Mg3CrN4 (C2/m)

Mg3CrN4 was modelled from Mg3MoN4 (C2/m) by replacing Mo by Cr.

How was it computed?
The geometry is from HSE06 (VASP, 520 eV cutoff) under symmetry constraints. Values from r2SCAN (VASP) and the machine-learned potential MACE-MPA-0 follow a separate relaxation.

Computing times, on virtual CPUs of a shared Intel Xeon server
Method | k-points | One run
HSE06 (VASP) | 3×3×3 | 5.6 min on 16 CPUs
r2SCAN (VASP) | 5×5×4 | 6.7 min on 1 CPU
HSEsol (VASP) | 3×3×2 | 5.8 min on 4 CPUs
MACE-MPA-0 | n/a | under 1 s on 1 CPU
One run is the wall time to compute the 16-atom cell from scratch, at fixed geometry with those k-points, plus any analysis of its bands, orbitals and charges, which differs between methods. Semilocal runs correct the energies, forces and stresses of HSE06 (VASP) for a coarse k-mesh, and a single run's time leaves them out.

The properties listed below are for a state with no moment on Cr. The HSE06 k-mesh is coarse, which can put its gap about 0.05 eV off.

Where are the atoms?
The crystal is monoclinic (C2/m). Its primitive cell in fractional coordinates:
a, b, c = 5.773, 5.773, 5.745 Å; α, β, γ = 91.61°, 91.61°, 74.14°
N 0.1205 0.1205 0.696
N 0.8795 0.8795 0.304
N 0.3412 0.3412 0.395
N 0.6588 0.6588 0.605
N 0.8356 0.4174 0.1844
N 0.1644 0.5826 0.8156
N 0.5826 0.1644 0.8156
N 0.4174 0.8356 0.1844
Mg 0.1117 0.1117 0.325
Mg 0.8883 0.8883 0.675
Mg 0.8367 0.3893 0.8208
Mg 0.1633 0.6107 0.1792
Mg 0.6107 0.1633 0.1792
Mg 0.3893 0.8367 0.8208
Cr 0.3134 0.3134 0.6812
Cr 0.6866 0.6866 0.3188

Mg has 5 N at 2.04 to 2.45 Å; Cr has 4 N at 1.67 to 1.78 Å.

What is known of its stability?
At 0 K, MACE-MPA-0 finds no imaginary vibration at the zone centre.

What does the calculation predict?
Band gap (eV): HSE06 gives 2.28, r2SCAN gives 1.24
Formation energy (eV/atom): HSE06 gives −0.621, r2SCAN gives −0.869, MACE-MPA-0 gives −0.738
Volume per atom (Å³): HSE06 gives 11.50, r2SCAN gives 11.58, MACE-MPA-0 gives 11.91
Bulk modulus (GPa): MACE-MPA-0 gives 110
Harmonic-mean electron mass (m_e): r2SCAN gives 1.209

In HSE06 the gap is indirect.